Relaxed structures: Cs5ClBr4

Films of Cs5ClBr4 with (100) faces were cut to different thicknesses. Each has the bulk's composition, and bare surfaces. Indices refer to the conventional cell of the ordered crystal (I4/m). On the cubic axes of the simpler crystal in which Cl and Br aren't told apart, (100) is of the type {310}. The in-plane lattice was held at the bulk's, and all atoms relaxed.

The (100) surface of Cs5ClBr4 (I4/m), 5.6 Å film, relaxed in PBEsol (GPAW):
10
Lattice="11.2835 0 0 0 7.1469 0 0 0 17.6785" pbc="T T F"
Br 11.123 0 6.194
Cs 11.122 3.573 6.193
Cs 2.328 0 8.706
Br 2.222 3.573 8.698
Cl 5.642 0 8.839
Cs 5.642 3.573 8.839
Cs 8.956 0 8.973
Br 9.062 3.573 8.981
Br 0.161 0 11.484
Cs 0.162 3.573 11.485

The (100) surface of Cs5ClBr4 (I4/m), 11.3 Å film, relaxed in PBEsol (GPAW):
20
Lattice="11.2835 0 0 0 7.1469 0 0 0 23.322" pbc="T T F"
Br 10.367 0 6.614
Cs 10.379 3.573 6.602
Cs 2.421 0 7.735
Br 2.36 3.573 7.674
Cl 5.568 0 9.035
Cs 5.6 3.573 8.965
Cs 8.899 0 9.833
Br 9.012 3.573 9.863
Br 1.102 0 11.031
Cs 1.122 3.573 11.082
Cs 4.52 0 12.24
Br 4.54 3.573 12.291
Br 7.913 0 13.459
Cs 8.027 3.573 13.489
Cl 0.074 3.573 14.287
Cs 0.041 0 14.357
Br 3.281 0 15.648
Cs 3.221 3.573 15.587
Cs 6.546 0 16.72
Br 6.558 3.573 16.708

The (100) surface of Cs5ClBr4 (I4/m), 16.9 Å film, relaxed in PBEsol (GPAW):
30
Lattice="11.2835 0 0 0 7.1469 0 0 0 28.9655" pbc="T T F"
Br 10.306 0 6.502
Cs 10.315 3.573 6.517
Cs 2.307 0 7.781
Br 2.229 3.573 7.771
Cl 5.475 0 9.023
Cs 5.501 3.573 8.955
Cs 8.838 0 9.732
Br 8.951 3.573 9.773
Br 1.016 0 11.075
Cs 1.016 3.573 11.176
Cs 4.465 0 12.251
Br 4.471 3.573 12.299
Br 7.919 0 13.264
Cs 7.988 3.573 13.297
Cs 0 0 14.483
Cl 0 3.573 14.483
Br 3.365 0 15.702
Cs 3.295 3.573 15.668
Cs 6.818 0 16.715
Br 6.812 3.573 16.666
Cs 10.267 3.573 17.789
Br 10.268 0 17.89
Cs 2.446 0 19.233
Br 2.333 3.573 19.193
Cl 5.808 0 19.943
Cs 5.783 3.573 20.011
Cs 8.977 0 21.185
Br 9.055 3.573 21.195
Cs 0.969 3.573 22.449
Br 0.977 0 22.463

The (100) surface of Cs5ClBr4 (I4/m), 22.6 Å film, relaxed in PBEsol (GPAW):
40
Lattice="11.2835 0 0 0 7.1469 0 0 0 34.6089" pbc="T T F"
Br 10.269 0 6.528
Cs 10.281 3.573 6.537
Cs 2.273 0 7.79
Br 2.197 3.573 7.779
Cs 5.498 3.573 8.883
Cl 5.469 0 8.965
Cs 8.81 0 9.764
Br 8.924 3.573 9.797
Br 0.976 0 11.087
Cs 0.983 3.573 11.183
Cs 4.445 0 12.183
Br 4.457 3.573 12.212
Br 7.848 0 13.321
Cs 7.93 3.573 13.325
Cs 11.216 0 14.49
Cl 11.22 3.573 14.492
Br 3.338 0 15.608
Cs 3.27 3.573 15.569
Br 6.744 3.573 16.698
Cs 6.736 0 16.791
Cs 10.189 3.573 17.818
Br 10.182 0 17.911
Cs 2.372 0 19.04
Br 2.304 3.573 19.001
Cl 5.705 0 20.117
Cs 5.71 3.573 20.119
Cs 8.995 0 21.284
Br 9.077 3.573 21.288
Br 1.185 0 22.397
Cs 1.197 3.573 22.425
Cs 4.659 0 23.426
Br 4.666 3.573 23.522
Br 8.002 0 24.812
Cs 8.116 3.573 24.845
Cl 0.173 3.573 25.644
Cs 0.144 0 25.726
Br 3.445 0 26.83
Cs 3.369 3.573 26.819
Cs 6.644 0 28.072
Br 6.657 3.573 28.081
